Relaxed structures: TiIr

The outermost plane of Ir on both faces of a (010) film of TiIr was replaced by Co, Ni or Pt. The film has 8 atoms in its cell. They relaxed, at the in-plane lattice that an earlier step gave it.

A (010) film of TiIr, about 8 Å thick ({110} on the underlying tetragonal axes), relaxed in PBEsol (our DFT code):
8
Lattice="-4.1691 0 0 0 -3.4315 0 0 0 19.3872" pbc="T T F"
Ti -1.042 0 6.442
Ir -3.127 -1.716 6.757
Ti -3.127 0 8.618
Ir -1.042 -1.716 8.672
Ir -3.127 -1.716 10.715
Ti -1.042 0 10.769
Ir -1.042 -1.716 12.63
Ti -3.127 0 12.945

A (010) film of TiIr, about 8 Å thick ({110} on the underlying tetragonal axes), relaxed in r2SCAN (VASP):
8
Lattice="-4.1691 0 0 0 -3.4315 0 0 0 19.3872" pbc="T T F"
Ti -1.042 0 6.363
Ir -3.127 -1.716 6.711
Ti -3.127 0 8.594
Ir -1.042 -1.716 8.663
Ir -3.127 -1.716 10.725
Ti -1.042 0 10.793
Ir -1.042 -1.716 12.676
Ti -3.127 0 13.024

A (010) film of TiIr, about 8 Å thick ({110} on the underlying tetragonal axes), with Co for the outermost Ir, relaxed in PBEsol (our DFT code):
8
Lattice="-4.1691 0 0 0 -3.4315 0 0 0 19.4822" pbc="T T F"
Ti -1.042 0 6.661
Co -3.127 -1.716 6.988
Ir -1.042 -1.716 8.693
Ti -3.127 0 8.659
Ir -3.127 -1.716 10.79
Ti -1.042 0 10.823
Co -1.042 -1.716 12.494
Ti -3.127 0 12.821

A (010) film of TiIr, about 8 Å thick ({110} on the underlying tetragonal axes), with Co for the outermost Ir, relaxed in r2SCAN (VASP):
8
Lattice="-4.1691 0 0 0 -3.4315 0 0 0 19.4822" pbc="T T F"
Ti -1.042 0 6.582
Co -3.127 -1.716 6.934
Ti -3.127 0 8.633
Ir -1.042 -1.716 8.684
Ir -3.127 -1.716 10.798
Ti -1.042 0 10.849
Co -1.042 -1.716 12.548
Ti -3.127 0 12.9

A (010) film of TiIr, about 8 Å thick ({110} on the underlying tetragonal axes), with Ni for the outermost Ir, relaxed in PBEsol (our DFT code):
8
Lattice="-4.1691 0 0 0 -3.4315 0 0 0 19.4822" pbc="T T F"
Ti -1.042 0 6.736
Ni -3.127 -1.716 6.955
Ir -1.042 -1.716 8.665
Ti -3.127 0 8.702
Ir -3.127 -1.716 10.818
Ti -1.042 0 10.78
Ni -1.042 -1.716 12.527
Ti -3.127 0 12.746

A (010) film of TiIr, about 8 Å thick ({110} on the underlying tetragonal axes), with Ni for the outermost Ir, relaxed in r2SCAN (VASP):
8
Lattice="-4.1691 0 0 0 -3.4315 0 0 0 19.4822" pbc="T T F"
Ti -1.042 0 6.631
Ni -3.127 -1.716 6.909
Ir -1.042 -1.716 8.656
Ti -3.127 0 8.665
Ir -3.127 -1.716 10.826
Ti -1.042 0 10.817
Ni -1.042 -1.716 12.574
Ti -3.127 0 12.851

A (010) film of TiIr, about 8 Å thick ({110} on the underlying tetragonal axes), with Pt for the outermost Ir, relaxed in PBEsol (our DFT code):
8
Lattice="-4.1691 0 0 0 -3.4315 0 0 0 19.4822" pbc="T T F"
Ti -1.042 0 6.528
Pt -3.127 -1.716 6.766
Ir -1.042 -1.716 8.704
Ti -3.127 0 8.713
Ir -3.127 -1.716 10.778
Ti -1.042 0 10.769
Pt -1.042 -1.716 12.716
Ti -3.127 0 12.954

A (010) film of TiIr, about 8 Å thick ({110} on the underlying tetragonal axes), with Pt for the outermost Ir, relaxed in r2SCAN (VASP):
8
Lattice="-4.1691 0 0 0 -3.4315 0 0 0 19.4822" pbc="T T F"
Ti -1.042 0 6.433
Pt -3.127 -1.716 6.723
Ir -1.042 -1.716 8.695
Ti -3.127 0 8.684
Ir -3.127 -1.716 10.787
Ti -1.042 0 10.798
Pt -1.042 -1.716 12.759
Ti -3.127 0 13.049
